Relaxed structures: RhCo

Films of RhCo with (100) faces were cut to different thicknesses. Each has the bulk's composition, and bare surfaces. The in-plane lattice was held at the bulk's, and all atoms relaxed.

The (100) surface of RhCo (I41/amd), 3.6 Å film, spin-polarized, relaxed in PBEsol:
8
Lattice="3.6193 0 0 0 7.3478 0 0 0 14.8096" pbc="T T F"
Rh 0 1.739 6.405
Rh 1.81 3.772 6.405
Co 0 5.588 6.751
Co 1.81 7.271 6.751
Co 1.81 1.914 8.058
Co 0 3.597 8.058
Rh 0 0.098 8.405
Rh 1.81 5.413 8.405

The (100) surface of RhCo (I41/amd), 3.6 Å film, spin-polarized, relaxed in r2SCAN:
8
Lattice="3.6574 0 0 0 7.629 0 0 0 14.8096" pbc="T T F"
Rh 0 1.86 6.478
Rh 1.829 3.862 6.478
Co 0 5.764 6.691
Co 1.829 7.587 6.691
Co 1.829 1.949 8.118
Co 0 3.773 8.118
Rh 0 0.048 8.332
Rh 1.829 5.674 8.332

The (100) surface of RhCo (I41/amd), 5.4 Å film, spin-polarized, relaxed in PBEsol:
12
Lattice="3.6193 0 0 0 7.3478 0 0 0 16.6192" pbc="T T F"
Rh 0 1.822 6.505
Rh 1.81 3.689 6.505
Co 0 5.522 6.556
Co 1.81 7.337 6.556
Rh 0 0.008 8.31
Co 1.81 1.852 8.31
Co 0 3.659 8.31
Rh 1.81 5.502 8.31
Rh 0 1.822 10.114
Rh 1.81 3.689 10.114
Co 0 5.522 10.063
Co 1.81 7.337 10.063

The (100) surface of RhCo (I41/amd), 5.4 Å film, spin-polarized, relaxed in r2SCAN (doubtful):
12
Lattice="3.6574 0 0 0 7.629 0 0 0 16.6192" pbc="T T F"
Rh 0 1.894 6.497
Rh 1.829 3.828 6.497
Co 1.829 0.005 6.559
Co 0 5.717 6.559
Rh 0 0.024 8.31
Co 1.829 1.953 8.31
Co 0 3.769 8.31
Rh 1.829 5.698 8.31
Co 1.829 0.005 10.061
Rh 0 1.894 10.122
Rh 1.829 3.828 10.122
Co 0 5.717 10.061

The (100) surface of RhCo (I41/amd), 7.2 Å film, spin-polarized, relaxed in PBEsol:
16
Lattice="3.6193 0 0 0 7.3478 0 0 0 18.4288" pbc="T T F"
Rh 0 1.806 6.5
Rh 1.81 3.704 6.5
Co 0 5.518 6.584
Co 1.81 7.34 6.584
Co 1.81 1.862 8.238
Co 0 3.649 8.238
Rh 0 0.002 8.308
Rh 1.81 5.509 8.308
Rh 0 1.835 10.121
Rh 1.81 3.676 10.121
Co 0 5.536 10.191
Co 1.81 7.323 10.191
Co 1.81 1.844 11.845
Co 0 3.667 11.845
Rh 0 0.031 11.929
Rh 1.81 5.48 11.929

The (100) surface of RhCo (I41/amd), 7.2 Å film, spin-polarized, relaxed in r2SCAN (doubtful):
16
Lattice="3.6574 0 0 0 7.629 0 0 0 18.4288" pbc="T T F"
Rh 0 1.876 6.488
Rh 1.829 3.846 6.488
Co 1.829 0.003 6.57
Co 0 5.719 6.57
Co 1.829 1.944 8.214
Co 0 3.778 8.214
Rh 0 0.005 8.301
Rh 1.829 5.717 8.301
Rh 0 1.903 10.128
Rh 1.829 3.819 10.128
Co 0 5.758 10.215
Co 1.829 7.593 10.215
Rh 0 0.032 11.94
Co 1.829 1.904 11.859
Co 0 3.818 11.859
Rh 1.829 5.69 11.94
